Relaxed structures: SiC

Hydrostatic pressure was applied to SiC. The atoms and the lattice relaxed at each pressure.

SiC (F-43m), relaxed in PBE (SIESTA):
{"group": "F-43m", "cell": {"a": 4.398}, "sites": [["C", "4a", 0, 0, 0], ["Si", "4c", 0.25, 0.25, 0.25]]}

SiC (F-43m), at 5 GPa, relaxed in PBEsol (Quantum ESPRESSO):
{"group": "F-43m", "cell": {"a": 4.325}, "sites": [["C", "4a", 0, 0, 0], ["Si", "4c", 0.25, 0.25, 0.25]]}

SiC (F-43m), at 5 GPa, relaxed in AM05 (VASP):
{"group": "F-43m", "cell": {"a": 4.325}, "sites": [["C", "4a", 0, 0, 0], ["Si", "4c", 0.25, 0.25, 0.25]]}

SiC (F-43m), at 5 GPa, relaxed in r2SCAN (GPAW):
{"group": "F-43m", "cell": {"a": 4.335}, "sites": [["C", "4a", 0, 0, 0], ["Si", "4c", 0.25, 0.25, 0.25]]}

SiC (F-43m), at 5 GPa, relaxed in PBE (SIESTA):
{"group": "F-43m", "cell": {"a": 4.365}, "sites": [["C", "4a", 0, 0, 0], ["Si", "4c", 0.25, 0.25, 0.25]]}

SiC (F-43m), at 10 GPa, relaxed in PBEsol (Quantum ESPRESSO):
{"group": "F-43m", "cell": {"a": 4.296}, "sites": [["C", "4a", 0, 0, 0], ["Si", "4c", 0.25, 0.25, 0.25]]}

SiC (F-43m), at 10 GPa, relaxed in AM05 (VASP):
{"group": "F-43m", "cell": {"a": 4.296}, "sites": [["C", "4a", 0, 0, 0], ["Si", "4c", 0.25, 0.25, 0.25]]}

SiC (F-43m), at 10 GPa, relaxed in r2SCAN (GPAW):
{"group": "F-43m", "cell": {"a": 4.306}, "sites": [["C", "4a", 0, 0, 0], ["Si", "4c", 0.25, 0.25, 0.25]]}

SiC (F-43m), at 10 GPa, relaxed in PBE (SIESTA):
{"group": "F-43m", "cell": {"a": 4.334}, "sites": [["C", "4a", 0, 0, 0], ["Si", "4c", 0.25, 0.25, 0.25]]}

SiC (F-43m), at 15 GPa, relaxed in PBEsol (Quantum ESPRESSO):
{"group": "F-43m", "cell": {"a": 4.27}, "sites": [["C", "4a", 0, 0, 0], ["Si", "4c", 0.25, 0.25, 0.25]]}

SiC (F-43m), at 15 GPa, relaxed in AM05 (VASP):
{"group": "F-43m", "cell": {"a": 4.269}, "sites": [["C", "4a", 0, 0, 0], ["Si", "4c", 0.25, 0.25, 0.25]]}

SiC (F-43m), at 15 GPa, relaxed in r2SCAN (GPAW):
{"group": "F-43m", "cell": {"a": 4.28}, "sites": [["C", "4a", 0, 0, 0], ["Si", "4c", 0.25, 0.25, 0.25]]}

SiC (F-43m), at 15 GPa, relaxed in PBE (SIESTA):
{"group": "F-43m", "cell": {"a": 4.306}, "sites": [["C", "4a", 0, 0, 0], ["Si", "4c", 0.25, 0.25, 0.25]]}
